Relaxed structures: PbSn4SeTe4

Films of PbSn4SeTe4 with (110) faces were cut to different thicknesses. Each has the bulk's composition, and bare surfaces. The in-plane lattice was held at the bulk's, and all atoms relaxed.

The (110) surface of PbSn4SeTe4 (I4mm), 6.4 Å film, relaxed in PBE:
20
Lattice="16.3754 0 0 -1.2467 6.2671 0 0 0 16.1949" pbc="T T F"
Te 0.11 0.022 6.417
Te 12.566 2.5 6.498
Te 2.611 3.777 6.505
Te 8.864 5.021 6.493
Sn 3.163 0.629 6.732
Se 6.378 1.269 6.718
Sn 9.264 1.843 6.748
Pb 15.712 3.126 6.728
Sn 11.923 5.629 6.749
Sn 5.677 4.387 6.767
Sn 6.3 1.253 9.428
Sn 12.546 2.496 9.446
Sn 8.64 4.976 9.447
Sn 2.539 3.763 9.463
Se 5.755 4.402 9.477
Pb 15.088 6.259 9.467
Te 3.234 0.643 9.69
Te 9.488 1.887 9.702
Te 11.943 5.633 9.697
Te -0.514 3.155 9.778

The (110) surface of PbSn4SeTe4 (I4mm), 9.6 Å film, relaxed in PBE:
30
Lattice="16.3754 0 0 -1.2467 6.2671 0 0 0 19.3899" pbc="T T F"
Te 0.186 0.037 6.446
Te 12.61 2.509 6.532
Pb 15.609 3.105 6.541
Te 2.691 3.793 6.526
Te 8.878 5.024 6.517
Sn 3.096 0.616 6.611
Sn 9.127 1.816 6.621
Sn 11.788 5.603 6.617
Se 6.436 1.28 6.748
Sn 5.595 4.371 6.827
Pb 0.019 0.004 9.695
Te 3.283 0.653 9.695
Sn 6.366 1.266 9.695
Te 9.533 1.896 9.695
Sn 12.616 2.51 9.695
Te -0.496 3.159 9.695
Sn 2.583 3.771 9.695
Se 5.77 4.405 9.695
Sn 8.75 4.998 9.695
Te 11.972 5.639 9.695
Se 6.436 1.28 12.642
Sn 5.595 4.371 12.563
Sn 3.096 0.616 12.778
Sn 9.127 1.816 12.769
Pb 15.609 3.105 12.849
Sn 11.788 5.603 12.773
Te 0.186 0.037 12.944
Te 12.61 2.509 12.858
Te 2.691 3.793 12.863
Te 8.878 5.024 12.873

The (110) surface of PbSn4SeTe4 (I4mm), 12.8 Å film, relaxed in PBE:
40
Lattice="16.3754 0 0 -1.2467 6.2671 0 0 0 22.5848" pbc="T T F"
Te 0.127 0.025 6.324
Te 12.577 2.502 6.426
Te 2.633 3.781 6.435
Te 8.863 5.021 6.428
Sn 3.117 0.62 6.627
Pb 15.69 3.121 6.564
Sn 11.874 5.62 6.645
Se 6.4 1.273 6.728
Sn 9.227 1.836 6.664
Sn 5.657 4.383 6.783
Sn 12.562 2.499 9.435
Sn 6.305 1.254 9.474
Sn 2.564 3.768 9.461
Se 5.759 4.403 9.53
Sn 8.655 4.979 9.463
Pb 15.086 6.259 9.459
Te 3.239 0.644 9.629
Te 11.943 5.633 9.635
Te 9.509 1.892 9.654
Te -0.499 3.158 9.653
Te 0.124 0.025 12.932
Te 12.566 2.5 12.95
Te 8.886 5.025 12.931
Te 2.615 3.778 12.956
Sn 3.187 0.634 13.123
Se 6.383 1.27 13.055
Sn 9.278 1.846 13.122
Pb 15.71 3.125 13.126
Sn 5.682 4.388 13.111
Sn 11.939 5.632 13.15
Sn 6.281 1.249 15.802
Sn 12.497 2.486 15.94
Se 5.776 4.407 15.857
Sn 8.604 4.969 15.921
Sn 2.493 3.754 15.958
Pb 15.066 6.255 16.021
Te 3.256 0.648 16.15
Te 9.486 1.887 16.156
Te 11.953 5.635 16.159
Te -0.496 3.159 16.26
